Relaxed structures: Mg2SSe

Hydrostatic pressure was applied to Mg2SSe. The atoms and the lattice relaxed at each pressure.

Mg2SSe (P3m1), at 1 GPa, relaxed in PBE (VASP):
{"group": "P3m1", "cell": {"a": 4.125, "c": 6.632}, "sites": [["Mg", "1a", 0, 0, 0.5105], ["Mg", "1c", "2/3", "1/3", 0.9856], ["S", "1a", 0, 0, 0.8802], ["Se", "1c", "2/3", "1/3", 0.3755]]}
